Relaxed structures: CaAs2

In CaAs2, one As atom in 16 (site 2 of 2) was replaced by S, Ge or Bi. All runs used one cell of 24 atoms, in which the atoms and the lattice relaxed.

CaAs2 (P21/m), relaxed in optPBE-vdW (VASP):
{"group": "P2_1/m", "cell": {"a": 4.443, "b": 3.821, "c": 8.449, "beta": 99.28}, "sites": [["As", "2e", 0.3181, 0.75, 0.5196], ["As", "2e", 0.4283, 0.25, 0.8968], ["Ca", "2e", 0.1147, 0.25, 0.2194]]}

S substituting for As (site 2 of 2) in CaAs2 (P21/m), 1 in 16, relaxed in r2SCAN (VASP):
24
Lattice="-2.7532 0.046 -8.0889 8.7858 -0.1735 -0.2903 4.5483 -7.783 -0.1533" pbc="T T T"
As 8.37 -6.861 -7.623
As 3.934 -6.814 -7.53
As 3.867 -2.977 -7.486
As -0.533 -2.928 -7.33
Ca 1.636 -0.993 -6.583
Ca 6.041 -4.956 -6.469
Ca 6.075 -1.088 -6.54
Ca 1.798 -4.803 -6.262
As 8.362 -4.949 -4.488
As 3.72 -0.937 -4.44
As 11.139 -7.039 -4.284
S 3.904 -5.177 -4.304
As -0.298 -1.055 -4.188
As 6.768 -6.824 -4.146
As 6.798 -3.035 -4.149
As 1.945 -2.636 -4.071
Ca 4.389 -3.049 -2.227
Ca 8.946 -6.884 -2.072
Ca 4.54 -6.84 -1.968
Ca 8.86 -3.061 -1.979
As 11.116 -5.01 -1.235
As 6.684 -4.927 -1.112
As 6.601 -1.109 -1.051
As 2.241 -1.012 -0.926

S substituting for As (site 2 of 2) in CaAs2 (P21/m), 1 in 16, relaxed in PBEsol (VASP):
24
Lattice="-2.7438 0.0479 -7.8461 8.643 -0.1542 -0.243 4.4579 -7.7585 -0.1212" pbc="T T T"
As 8.225 -6.839 -7.29
As 3.863 -6.787 -7.249
As 3.803 -2.938 -7.214
As -0.516 -2.91 -7.048
Ca 5.995 -1.075 -6.351
Ca 1.613 -0.974 -6.402
Ca 5.948 -4.921 -6.283
Ca 1.775 -4.802 -6.136
As 8.246 -4.92 -4.298
As 3.691 -0.926 -4.281
As 10.869 -7.001 -4.085
S 3.806 -5.137 -4.133
As 6.585 -6.802 -3.996
As 6.637 -3.002 -3.978
As -0.287 -1.035 -4.042
As 1.889 -2.661 -3.937
Ca 4.269 -3.021 -2.052
Ca 8.724 -6.849 -1.91
Ca 4.404 -6.797 -1.828
Ca 8.671 -3.038 -1.829
As 10.871 -4.987 -1.158
As 6.525 -4.896 -1.099
As 6.456 -1.082 -1.056
As 2.157 -1.012 -0.941

S substituting for As (site 2 of 2) in CaAs2 (P21/m), 1 in 16, relaxed in optPBE-vdW (VASP):
24
Lattice="-2.7554 0.0439 -8.0677 8.81 -0.1683 -0.2954 4.5535 -7.9125 -0.1563" pbc="T T T"
As 8.407 -6.973 -7.58
As 3.961 -6.935 -7.489
As 3.897 -3.013 -7.447
As -0.513 -2.981 -7.281
Ca 6.121 -1.103 -6.563
Ca 1.665 -1.01 -6.583
Ca 6.072 -5.036 -6.482
Ca 1.83 -4.891 -6.291
As 8.411 -5.027 -4.482
As 3.788 -0.951 -4.431
As 11.12 -7.143 -4.278
S 3.924 -5.24 -4.292
As 6.764 -6.948 -4.156
As -0.296 -1.071 -4.178
As 6.777 -3.083 -4.147
As 1.966 -2.699 -4.056
Ca 4.387 -3.097 -2.174
Ca 8.934 -6.987 -2.037
Ca 8.859 -3.105 -1.959
Ca 4.525 -6.944 -1.947
As 11.121 -5.089 -1.262
As 6.679 -5.005 -1.137
As 6.601 -1.116 -1.092
As 2.23 -1.032 -0.962

Ge substituting for As (site 2 of 2) in CaAs2 (P21/m), 1 in 16, relaxed in r2SCAN (VASP):
24
Lattice="-2.6948 0 -8.127 8.9413 0 -0.4105 4.4706 -7.5245 -0.2052" pbc="T T T"
As 8.325 -6.598 -7.838
As 3.846 -6.54 -7.51
As 3.846 -2.866 -7.51
As -0.616 -2.808 -7.427
Ca 6.15 -4.703 -6.734
Ca 6.074 -0.95 -6.669
Ca 1.554 -4.703 -6.48
Ca 1.604 -0.931 -6.464
As 8.351 -4.703 -4.664
Ge 3.985 -4.703 -4.599
As 11.32 -6.546 -4.456
As 3.892 -0.95 -4.471
As 6.754 -6.58 -4.278
As 6.754 -2.826 -4.278
As -0.579 -0.931 -4.266
As 2.379 -2.86 -4.046
Ca 9.103 -6.59 -2.299
Ca 9.103 -2.815 -2.299
Ca 4.644 -6.603 -2.031
Ca 4.644 -2.803 -2.031
As 11.338 -4.703 -1.401
As 6.868 -4.703 -1.089
As 6.869 -0.954 -1.139
As 2.398 -0.928 -0.934

Ge substituting for As (site 2 of 2) in CaAs2 (P21/m), 1 in 16, relaxed in PBEsol (VASP):
24
Lattice="-2.7135 0 -7.8918 8.7647 0 -0.3195 4.3823 -7.5397 -0.1597" pbc="T T T"
As 8.153 -6.61 -7.48
As 3.755 -6.546 -7.168
As 3.755 -2.879 -7.168
As -0.611 -2.815 -7.16
Ca 6.041 -4.712 -6.536
Ca 5.968 -0.955 -6.472
Ca 1.531 -4.712 -6.309
Ca 1.586 -0.93 -6.312
Ge 3.923 -4.712 -4.406
As 8.173 -4.712 -4.446
As 3.812 -0.952 -4.296
As 11.028 -6.557 -4.216
As 6.544 -6.592 -4.085
As 6.544 -2.833 -4.085
As -0.571 -0.933 -4.136
As 2.263 -2.867 -3.896
Ca 8.839 -6.602 -2.086
Ca 8.839 -2.823 -2.086
Ca 4.468 -6.618 -1.861
Ca 4.468 -2.807 -1.861
As 11.061 -4.712 -1.337
As 6.671 -0.963 -1.087
As 6.671 -4.712 -1.037
As 2.289 -0.922 -0.927

Ge substituting for As (site 2 of 2) in CaAs2 (P21/m), 1 in 16, relaxed in optPBE-vdW (VASP):
24
Lattice="-2.6997 0 -8.1157 8.9552 0 -0.4092 4.4776 -7.6579 -0.2046" pbc="T T T"
As 8.354 -6.718 -7.794
As 3.866 -6.649 -7.468
As 3.866 -2.924 -7.468
As -0.601 -2.854 -7.385
Ca 6.187 -4.786 -6.759
Ca 6.111 -0.97 -6.693
Ca 1.579 -4.786 -6.501
Ca 1.633 -0.945 -6.488
As 8.39 -4.786 -4.657
Ge 4.021 -4.786 -4.584
As 11.311 -6.658 -4.45
As 3.922 -0.969 -4.462
As 6.741 -6.696 -4.27
As 6.741 -2.876 -4.27
As -0.555 -0.945 -4.258
As 2.356 -2.914 -4.041
Ca 9.09 -6.707 -2.261
Ca 9.09 -2.866 -2.261
Ca 4.623 -6.724 -1.992
Ca 4.623 -2.849 -1.992
As 11.341 -4.786 -1.434
As 6.863 -0.969 -1.169
As 6.861 -4.786 -1.13
As 2.385 -0.945 -0.965

Bi substituting for As (site 2 of 2) in CaAs2 (P21/m), 1 in 16, relaxed in r2SCAN (VASP):
24
Lattice="-3.0716 0 -8.3837 8.8931 0 0.0087 4.4466 -7.6207 0.0043" pbc="T T T"
As 8.234 -6.694 -7.577
As -0.659 -2.832 -7.586
As 3.77 -6.659 -7.503
As 3.77 -2.867 -7.503
Ca 1.505 -4.763 -6.575
Ca 6.145 -4.763 -6.638
Ca 6.027 -0.968 -6.5
Ca 1.58 -0.938 -6.504
Bi 3.86 -4.763 -4.395
As 8.171 -4.763 -4.334
As -0.745 -0.969 -4.331
As 3.701 -0.936 -4.326
As 10.912 -6.777 -4.003
As 6.55 -6.648 -4.03
As 6.55 -2.878 -4.03
As 2.019 -2.748 -4.012
Ca 4.245 -6.735 -1.807
Ca 8.673 -6.661 -1.85
Ca 8.673 -2.865 -1.85
Ca 4.245 -2.791 -1.807
As 10.969 -4.763 -0.854
As 6.489 -4.763 -0.779
As 6.489 -0.969 -0.825
As 2.043 -0.936 -0.83

Bi substituting for As (site 2 of 2) in CaAs2 (P21/m), 1 in 16, relaxed in PBEsol (VASP):
24
Lattice="-2.8697 0 -8.0652 8.6919 0 -0.1321 4.3459 -7.6664 -0.066" pbc="T T T"
As 8.11 -6.738 -7.421
As 3.747 -6.693 -7.278
As 3.747 -2.89 -7.278
As -0.581 -2.845 -7.289
Ca 6.045 -4.791 -6.581
Ca 1.512 -4.791 -6.451
Ca 5.935 -0.975 -6.452
Ca 1.589 -0.941 -6.386
Bi 3.848 -4.791 -4.306
As 8.089 -4.791 -4.321
As -0.625 -0.972 -4.179
As 3.721 -0.945 -4.245
As 10.696 -6.825 -4.044
As 6.451 -6.692 -4.001
As 6.451 -2.891 -4.001
As 2.004 -2.758 -3.912
Ca 8.57 -6.703 -1.858
Ca 8.57 -2.88 -1.858
Ca 4.232 -6.769 -1.752
Ca 4.232 -2.814 -1.752
As 10.784 -4.791 -1.044
As 6.415 -0.979 -0.953
As 6.406 -4.791 -0.911
As 2.069 -0.937 -0.887

Bi substituting for As (site 2 of 2) in CaAs2 (P21/m), 1 in 16, relaxed in optPBE-vdW (VASP):
24
Lattice="-3.029 0 -8.3443 8.9159 0 -0.0449 4.4579 -7.7522 -0.0224" pbc="T T T"
As 8.293 -6.814 -7.572
As 3.819 -6.767 -7.475
As -0.623 -2.877 -7.527
As 3.819 -2.923 -7.475
Ca 6.193 -4.845 -6.681
Ca 1.538 -4.845 -6.61
Ca 6.077 -0.985 -6.553
Ca 1.619 -0.953 -6.531
Bi 3.9 -4.845 -4.409
As 8.248 -4.845 -4.374
As -0.695 -0.979 -4.319
As 3.763 -0.959 -4.341
As 10.938 -6.893 -4.057
As 6.581 -6.766 -4.053
As 6.581 -2.924 -4.053
As 2.022 -2.798 -4.012
Ca 8.716 -6.776 -1.86
Ca 8.716 -2.914 -1.86
Ca 4.269 -6.851 -1.798
Ca 4.269 -2.84 -1.798
As 11.009 -4.845 -0.952
As 6.513 -4.845 -0.859
As 2.059 -0.952 -0.875
As 6.517 -0.986 -0.897
